Relaxed structures: Cs2IrCl6

Films of Cs2IrCl6 with (111) faces were cut to different thicknesses. Each has the bulk's composition, and bare surfaces. Indices refer to the conventional cell of the ordered crystal (Fm-3m). The in-plane lattice was held at the bulk's, and all atoms relaxed.

Cs2IrCl6 (Fm-3m), spin-polarized, relaxed in PBEsol (VASP):
{"group": "Fm-3m", "cell": {"a": 10.13}, "sites": [["Cl", "24e", 0, 0, 0.2292], ["Cs", "8c", 0.25, 0.25, 0.25], ["Ir", "4a", 0, 0, 0]]}

The (111) surface of Cs2IrCl6 (Fm-3m), 5.8 Å film, spin-polarized, relaxed in PBEsol (VASP):
9
Lattice="7.1633 0 0 -3.5816 6.2036 0 0 0 15.9248" pbc="T T F"
Cs 0 0 6.61
Cl 3.582 0.171 6.62
Cl 1.939 3.016 6.62
Cl 5.224 3.016 6.62
Ir 3.582 2.068 7.962
Cl 1.939 1.12 9.304
Cl 5.224 1.12 9.304
Cl 3.582 3.965 9.304
Cs 0 4.136 9.315

The (111) surface of Cs2IrCl6 (Fm-3m), 11.7 Å film, spin-polarized, relaxed in PBEsol (VASP):
18
Lattice="7.1633 0 0 -3.5816 6.2036 0 0 0 21.7744" pbc="T T F"
Cs 0 0 6.592
Cl 3.582 0.17 6.609
Cl 1.938 3.017 6.609
Cl 5.225 3.017 6.609
Ir 3.582 2.068 7.943
Cl 1.941 1.12 9.292
Cl 5.223 1.12 9.292
Cl 3.582 3.963 9.292
Cs 0 4.136 9.416
Cs 3.582 2.068 12.359
Cl 0 2.241 12.482
Cl -1.641 5.083 12.482
Cl 1.641 5.083 12.482
Ir 0 4.136 13.831
Cs 0 0 15.183
Cl -1.644 3.187 15.165
Cl 1.644 3.187 15.165
Cl 0 6.034 15.165

The (111) surface of Cs2IrCl6 (Fm-3m), 17.5 Å film, spin-polarized, relaxed in PBEsol (VASP):
27
Lattice="7.1633 0 0 -3.5816 6.2036 0 0 0 27.624" pbc="T T F"
Cs 0 0 6.592
Cl 3.582 0.17 6.607
Cl 1.938 3.017 6.607
Cl 5.225 3.017 6.607
Ir 3.582 2.068 7.941
Cl 1.941 1.12 9.29
Cl 5.223 1.12 9.29
Cl 3.582 3.963 9.29
Cs 0 4.136 9.414
Cs 3.582 2.068 12.349
Cl 0 2.24 12.47
Cl -1.642 5.084 12.47
Cl 1.642 5.084 12.47
Ir 0 4.136 13.812
Cl -1.642 3.188 15.154
Cl 1.642 3.188 15.154
Cl 0 6.032 15.154
Cs 0 0 15.275
Cs 0 4.136 18.21
Cl 1.641 0.947 18.334
Cl 5.522 0.947 18.334
Cl 3.582 4.309 18.334
Ir 0 0 19.683
Cl 0 1.898 21.017
Cs 3.582 2.068 21.032
Cl -1.938 5.255 21.017
Cl 1.938 5.255 21.017
